Computed properties of GaVO4 (P2/c)

This crystal was derived from InVO4 (P2/c) by replacing In by Ga.

Structure relaxed by r2SCAN in the program VASP. Relaxed separately: the hybrid HSE06 (VASP), PBEsol (VASP) and the machine-learned potential PET-MAD-S 1.6.

Computing times, on virtual CPUs of a shared Intel Xeon server
Method | k-points | One run
r2SCAN (VASP) | 5×4×5 | not given
PBEsol (VASP) | 5×4×5 | not given
mBJ (VASP) | 5×4×5 | not given
HSE06 (VASP) | 3×3×3 | not given
r2SCAN0 (VASP) | 3×3×3 | not given
PET-MAD-S 1.6 | n/a | under 1 s on 1 CPU
PBEsol+DMFT (w2dynamics) | 8×8×6 | 9.7 min on 8 CPUs
One run is the wall time to compute the 12-atom cell from scratch, at fixed geometry with those k-points, plus any analysis of its bands, orbitals and charges, which differs between methods. Semilocal runs correct the energies, forces and stresses of HSE06 (VASP) for a coarse k-mesh, and a single run's time leaves them out. DMFT's k-points and times are for primitive cells, which can have fewer atoms, and one run covers its bands and all the iterations of its loop.

The HSE06 k-mesh is coarse, which can put its gap about 0.1 eV off.

Method | Band gap (eV) | Formation energy (eV/atom) | Volume per atom (Å³) | Harmonic-mean electron mass (m_e)
r2SCAN | 1.80 | −2.329 | 9.67 | 1.716
HSE06 | 2.90 | −2.159 | 9.61 | n/a
PBEsol | 1.50 | −2.179 | 9.64 | 1.505
PET-MAD-S 1.6 | n/a | n/a | 9.64 | n/a

In r2SCAN the gap is direct; the valence edge is mainly O p; the conduction edge is mainly V d. r2SCAN0 typically makes a semiconductor's gap 0.7 eV too wide. The hybrid r2SCAN0 in the program VASP disagrees on the band gap, giving 3.81 eV. Dynamical mean-field theory (PBEsol+DMFT in w2dynamics; U = 5.8 eV and J = 0.64 eV on V d; a static U of 8 eV on O p) describes the paramagnet at 600 K. Such results depend on U and J, and a gap is typically 0.6 eV off. The paramagnet is an insulator, whose states are 3% V d just below the gap and 79% just above. It has a gap of about 2.3 eV and no large unscreened d moment.

At 0 K, PET-MAD-S 1.6 finds it unstable against strain.

The crystal is monoclinic (P2/c). Its primitive cell in fractional coordinates:
a, b, c = 4.445, 5.47, 4.773 Å; α, β, γ = 90°, 90.52°, 90°
O 0.2388 0.1222 0.0945
O 0.7612 0.8778 0.9055
O 0.7612 0.1222 0.4055
O 0.2388 0.8778 0.5945
O 0.2779 0.3885 0.5671
O 0.7221 0.6115 0.4329
O 0.7221 0.3885 0.9329
O 0.2779 0.6115 0.0671
V 0.5 0.677 0.75
V 0.5 0.323 0.25
Ga 0 0.1751 0.75
Ga 0 0.8249 0.25

V has 6 O at 1.76 to 2.05 Å; Ga has 6 O at 1.92 to 2.08 Å.